Relaxed structures: AlRh

The amount of Pt in AlRh was varied, by putting it in place of one Rh atom in cells of 32, 16 and 8 atoms. In each cell the atoms and the lattice relaxed.

Pt substituting for Rh in AlRh (Pm-3m), 6.25% Pt, relaxed in PBEsol:
{"group": "Fm-3m", "cell": {"a": 11.911}, "sites": [["Al", "32f", 0.1247, 0.1247, 0.1247], ["Al", "32f", 0.1265, 0.1265, 0.3735], ["Pt", "4b", 0, 0, 0.5], ["Rh", "4a", 0, 0, 0], ["Rh", "8c", 0.25, 0.25, 0.25], ["Rh", "24d", 0, 0.25, 0.25], ["Rh", "24e", 0, 0, 0.2508]]}

Pt substituting for Rh in AlRh (Pm-3m), 12.5% Pt, relaxed in PBEsol:
{"group": "Pm-3m", "cell": {"a": 5.967}, "sites": [["Al", "8g", 0.2519, 0.2519, 0.2519], ["Pt", "1a", 0, 0, 0], ["Rh", "1b", 0.5, 0.5, 0.5], ["Rh", "3c", 0, 0.5, 0.5], ["Rh", "3d", 0, 0, 0.5]]}

Pt substituting for Rh in AlRh (Pm-3m), 25% Pt, relaxed in PBEsol:
{"group": "I4/mmm", "cell": {"a": 6.049, "c": 5.878}, "sites": [["Al", "8f", 0.25, 0.25, 0.25], ["Pt", "2a", 0, 0, 0], ["Rh", "2b", 0, 0, 0.5], ["Rh", "4c", 0, 0.5, 0]]}
